Sn2CdPb2SeTe4 (Amm2)

This crystal was derived from Sn2Ge3SeTe4 (I4/mmm; itself made from Ge5SeTe4 by substitution) by replacing Ge by Pb, then replacing 33.3% of the Pb by Cd in an ordered pattern.

The geometry is from r2SCAN (VASP, 450 eV cutoff) under symmetry constraints. Values from PBEsol (VASP) and the machine-learned potential PET-OMAD-S follow a separate relaxation.

Computing times, on virtual CPUs of a shared AMD EPYC server
Method | k-points | One run
r2SCAN (VASP) | 5×5×5 | 6.2 min on 16 CPUs
PBEsol (VASP) | 5×5×5 | 4 min on 16 CPUs
mBEEF (VASP) | 5×5×5 | 7.8 min on 16 CPUs
HSE06 (VASP) | 3×3×3 | 63 min on 16 CPUs
PET-OMAD-S | n/a | under 1 s on 1 CPU
One run is the wall time to compute the 20-atom cell from scratch, at fixed geometry with those k-points, plus any analysis of its bands, orbitals and charges, which differs between methods.

A machine-learned potential finds that this structure, once disturbed, distorts and gains at least 8 meV per atom.

Formation energy (eV/atom): r2SCAN gives −0.405, PBEsol gives −0.330, PET-OMAD-S gives −0.334
Volume per atom (Å³): r2SCAN gives 31.76, PBEsol gives 30.39, PET-OMAD-S gives 30.31

It has no band gap in r2SCAN.

At 0 K, PET-OMAD-S finds it unstable, with imaginary vibration at the zone centre (down to 59i cm⁻¹).

The crystal is orthorhombic (Amm2). Its primitive cell in POSCAR format:
Sn2CdPb2SeTe4
1.0
-4.5052 4.5052 0
-4.5058 -4.5058 0
2.2529 2.2529 15.6468
Pb Cd Se Sn Te
4 2 2 4 8
Direct
0.5 0.2975 0.5949
0 0.7985 0.597
0.5 0.7019 0.4038
0 0.0014 0.0029
0 0.2007 0.4013
0.5 0.5 0
0 0.4983 0.9965
0.5 0.0007 0.0014
0.5 0.0942 0.1884
0 0.5963 0.1925
0 0.4093 0.8185
0.5 0.9085 0.817
0.5 0.4082 0.8164
0 0.8998 0.7995
0 0.2947 0.5895
0.5 0.804 0.608
0.5 0.1966 0.3932
0 0.6942 0.3884
0 0.1041 0.2082
0.5 0.5913 0.1826